Relaxed structures: InGaAl2O6

Biaxial strain was applied to InGaAl2O6 in the (010) plane. Positive strain is tensile. Indices refer to the conventional cell of the ordered crystal (Cm). The atoms and the rest of the lattice relaxed, so that the only stress is the imposed one.

InGaAl2O6 (Cm), -3% biaxial strain in the (010) plane, relaxed in PBEsol (VASP):
{"group": "Cm", "cell": {"a": 11.973, "b": 3.136, "c": 5.682, "beta": 102.96}, "sites": [["Al", "2a", 0.0987, 0, 0.8013], ["Al", "2a", 0.156, 0.5, 0.3062], ["Ga", "2a", 0.4171, 0.5, 0.2065], ["In", "2a", 0.3452, 0, 0.6819], ["O", "2a", 0.0242, 0.5, 0.7619], ["O", "2a", 0.1569, 0, 0.1133], ["O", "2a", 0.1614, 0, 0.546], ["O", "2a", 0.319, 0.5, 0.4144], ["O", "2a", 0.3235, 0.5, 0.9094], ["O", "2a", 0.4979, 0, 0.2591]]}

InGaAl2O6 (Cm), -1.5% biaxial strain in the (010) plane, relaxed in PBEsol (VASP):
{"group": "Cm", "cell": {"a": 12.159, "b": 3.103, "c": 5.77, "beta": 102.96}, "sites": [["Al", "2a", 0.0994, 0, 0.8019], ["Al", "2a", 0.1552, 0.5, 0.3076], ["Ga", "2a", 0.4158, 0.5, 0.2061], ["In", "2a", 0.3457, 0, 0.6797], ["O", "2a", 0.0235, 0.5, 0.7605], ["O", "2a", 0.1553, 0, 0.1128], ["O", "2a", 0.1627, 0, 0.5489], ["O", "2a", 0.3181, 0.5, 0.4113], ["O", "2a", 0.3261, 0.5, 0.9097], ["O", "2a", 0.4982, 0, 0.2617]]}

InGaAl2O6 (Cm), +1.5% biaxial strain in the (010) plane, relaxed in PBEsol (VASP):
{"group": "Cm", "cell": {"a": 12.529, "b": 3.048, "c": 5.945, "beta": 102.96}, "sites": [["Al", "2a", 0.3464, 0, 0.6908], ["Al", "2a", 0.4003, 0.5, 0.1973], ["Ga", "2a", 0.0861, 0, 0.7944], ["In", "2a", 0.1538, 0.5, 0.3235], ["O", "2a", 0.0015, 0.5, 0.7347], ["O", "2a", 0.1688, 0, 0.0894], ["O", "2a", 0.1828, 0, 0.593], ["O", "2a", 0.3353, 0.5, 0.4467], ["O", "2a", 0.3474, 0.5, 0.8882], ["O", "2a", 0.4774, 0, 0.2421]]}

InGaAl2O6 (Cm), +3% biaxial strain in the (010) plane, relaxed in PBEsol (VASP):
{"group": "Cm", "cell": {"a": 12.714, "b": 3.027, "c": 6.033, "beta": 102.96}, "sites": [["Al", "2a", 0.3474, 0, 0.6904], ["Al", "2a", 0.4006, 0.5, 0.1971], ["Ga", "2a", 0.0867, 0, 0.7944], ["In", "2a", 0.1538, 0.5, 0.3248], ["O", "2a", 0.0016, 0.5, 0.7333], ["O", "2a", 0.1659, 0, 0.089], ["O", "2a", 0.1828, 0, 0.5943], ["O", "2a", 0.3347, 0.5, 0.4451], ["O", "2a", 0.3488, 0.5, 0.8886], ["O", "2a", 0.4777, 0, 0.2432]]}

InGaAl2O6 (Cm), +3% biaxial strain in the (010) plane, other dimensions held, relaxed in PBEsol (VASP):
{"group": "Cm", "cell": {"a": 12.714, "b": 3.074, "c": 6.033, "beta": 102.96}, "sites": [["Al", "2a", 0.0981, 0, 0.8025], ["Al", "2a", 0.1523, 0.5, 0.3088], ["Ga", "2a", 0.4142, 0.5, 0.2063], ["In", "2a", 0.3458, 0, 0.675], ["O", "2a", 0.0228, 0.5, 0.757], ["O", "2a", 0.1502, 0, 0.1118], ["O", "2a", 0.1652, 0, 0.5559], ["O", "2a", 0.317, 0.5, 0.4059], ["O", "2a", 0.3366, 0.5, 0.9099], ["O", "2a", 0.4979, 0, 0.267]]}
